Relaxed structures: SrPdCuGe2

In SrPdCuGe2, every Pd atom was replaced by Co, Rh, Pt or Au. Each began in the structure of SrPdCuGe2, and the atoms and the lattice relaxed within its symmetry.

SrPdCuGe2 (I-4m2), relaxed in PBEsol (GPAW):
{"group": "I-4m2", "cell": {"a": 4.317, "c": 10.115}, "sites": [["Cu", "2d", 0, 0.5, 0.75], ["Ge", "4e", 0, 0, 0.3721], ["Pd", "2c", 0, 0.5, 0.25], ["Sr", "2a", 0, 0, 0]]}

SrCoCuGe2 (I-4m2), spin-polarized, relaxed in PBEsol (GPAW):
{"group": "I-4m2", "cell": {"a": 4.137, "c": 10.297}, "sites": [["Co", "2c", 0, 0.5, 0.25], ["Cu", "2d", 0, 0.5, 0.75], ["Ge", "4e", 0, 0, 0.3657], ["Sr", "2a", 0, 0, 0]]}

SrRhCuGe2 (I-4m2), relaxed in PBEsol (GPAW):
{"group": "I-4m2", "cell": {"a": 4.214, "c": 10.45}, "sites": [["Cu", "2d", 0, 0.5, 0.75], ["Ge", "4e", 0, 0, 0.3703], ["Rh", "2c", 0, 0.5, 0.25], ["Sr", "2a", 0, 0, 0]]}

SrPtCuGe2 (I-4m2), relaxed in PBEsol (GPAW):
{"group": "I-4m2", "cell": {"a": 4.302, "c": 10.243}, "sites": [["Cu", "2d", 0, 0.5, 0.75], ["Ge", "4e", 0, 0, 0.3721], ["Pt", "2c", 0, 0.5, 0.25], ["Sr", "2a", 0, 0, 0]]}

SrAuCuGe2 (I-4m2), relaxed in PBEsol (GPAW):
{"group": "I-4m2", "cell": {"a": 4.35, "c": 10.374}, "sites": [["Au", "2c", 0, 0.5, 0.25], ["Cu", "2d", 0, 0.5, 0.75], ["Ge", "4e", 0, 0, 0.3781], ["Sr", "2a", 0, 0, 0]]}

SrCoCuGe2 (I-4m2), held on the lattice of SrPdCuGe2, spin-polarized, relaxed in r2SCAN (VASP):
{"group": "I-4m2", "cell": {"a": 4.344, "c": 10.187}, "sites": [["Co", "2c", 0, 0.5, 0.25], ["Cu", "2d", 0, 0.5, 0.75], ["Ge", "4e", 0, 0, 0.3666], ["Sr", "2a", 0, 0, 0]]}

SrCoCuGe2 (I-4m2), held on the lattice of SrPdCuGe2, spin-polarized, relaxed in PBEsol (GPAW):
{"group": "I-4m2", "cell": {"a": 4.317, "c": 10.116}, "sites": [["Co", "2c", 0, 0.5, 0.25], ["Cu", "2d", 0, 0.5, 0.75], ["Ge", "4e", 0, 0, 0.361], ["Sr", "2a", 0, 0, 0]]}
